Computed properties of PtZrSi2S2 (P4mm)

This crystal was modelled from HfZrSi2S2 (P4mm; itself made from ZrSiS by substitution) by replacing Hf by Pt.

How was it computed?
GPAW relaxed the cell in PBEsol, with GPAW's PBE PAW data sets, plane waves to 550 eV, Gaussian smearing of 0.1 eV. A copy was also relaxed with the machine-learned potential PET-MAD-S 1.6.

Computing times, on virtual CPUs of a shared server
Method | k-points | One run
PBEsol (GPAW) | 11×11×5 | 1.7 min on 2 CPUs
r2SCAN (GPAW) | 11×11×5 | 2.3 min on 4 CPUs
PET-MAD-S 1.6 | n/a | 1.1 s on 1 CPU
One run is the wall time to compute the 6-atom cell from scratch, at fixed geometry with those k-points, plus any analysis of its bands, orbitals and charges, which differs between methods.

A machine-learned potential finds that this structure, once disturbed, distorts and gains at least 116 meV per atom. The density of states is a broadened average over interpolated bands, and can be 20% or more from the value at the Fermi level itself. The formation energy's elemental references include the S8 molecule.

Where are the atoms?
data_PtZrSi2S2
_symmetry_space_group_name_H-M 'P4mm'
_symmetry_Int_Tables_number 99
_cell_length_a 3.598
_cell_length_b 3.598
_cell_length_c 7.59
_cell_angle_alpha 90
_cell_angle_beta 90
_cell_angle_gamma 90
loop_
_atom_site_label
_atom_site_fract_x
_atom_site_fract_y
_atom_site_fract_z
Si1 0 0.5 0.9876
S1 0.5 0.5 0.3616
S2 0 0 0.6203
Zr1 0 0 0.2646
Pt1 0.5 0.5 0.7783

What is known of its stability?
At 0 K, PET-MAD-S 1.6 finds it unstable, with imaginary vibration at the zone centre (down to 154i cm⁻¹).

What does the calculation predict?
Property | PBEsol | PET-MAD-S 1.6
Formation energy (eV/atom) | −0.702 | −0.654
Volume per atom (Å³) | 16.38 | 17.06
Density of states at E_F (states/eV per atom) | 0.35 | n/a

It has no band gap in PBEsol.